Relaxed structures: K3OI

In K3OI, one I atom in 7 was replaced by S, Cl or Br. All runs used one cell of 35 atoms, in which the atoms and the lattice relaxed.

K3OI (Pm-3m), relaxed in PBEsol (Quantum ESPRESSO):
{"group": "Pm-3m", "cell": {"a": 5.242}, "sites": [["I", "1a", 0, 0, 0], ["K", "3c", 0, 0.5, 0.5], ["O", "1b", 0.5, 0.5, 0.5]]}

S substituting for I in K3OI (Pm-3m), 1 in 7, spin-polarized, relaxed in PBEsol (Quantum ESPRESSO):
{"group": "R-3", "cell": {"a": 19.456, "c": 9.006}, "sites": [["I", "18f", 0.0477, 0.2389, 0.6638], ["K", "9e", 0, 0.5, 0], ["K", "18f", 0.0224, 0.1129, 0.3185], ["K", "18f", 0.0232, 0.6172, 0.3373], ["K", "18f", 0.0668, 0.8655, 0.001], ["O", "3b", 0, 0, 0.5], ["O", "18f", 0.0477, 0.2384, 0.1663], ["S", "3a", 0, 0, 0]]}

Cl substituting for I in K3OI (Pm-3m), 1 in 7, relaxed in PBEsol (Quantum ESPRESSO):
{"group": "R-3", "cell": {"a": 19.533, "c": 9.044}, "sites": [["Cl", "3a", 0, 0, 0], ["I", "18f", 0.0477, 0.2379, 0.6663], ["K", "9e", 0, 0.5, 0], ["K", "18f", 0.0235, 0.1173, 0.3291], ["K", "18f", 0.0236, 0.6185, 0.3343], ["K", "18f", 0.0701, 0.8596, 0.0002], ["O", "3b", 0, 0, 0.5], ["O", "18f", 0.0474, 0.2374, 0.1663]]}

Br substituting for I in K3OI (Pm-3m), 1 in 7, relaxed in PBEsol (Quantum ESPRESSO):
{"group": "R-3", "cell": {"a": 19.561, "c": 9.056}, "sites": [["Br", "3a", 0, 0, 0], ["I", "18f", 0.0477, 0.238, 0.6664], ["K", "9e", 0, 0.5, 0], ["K", "18f", 0.0236, 0.1179, 0.3305], ["K", "18f", 0.0237, 0.6187, 0.334], ["K", "18f", 0.0706, 0.8588, 0.0001], ["O", "3b", 0, 0, 0.5], ["O", "18f", 0.0475, 0.2376, 0.1664]]}
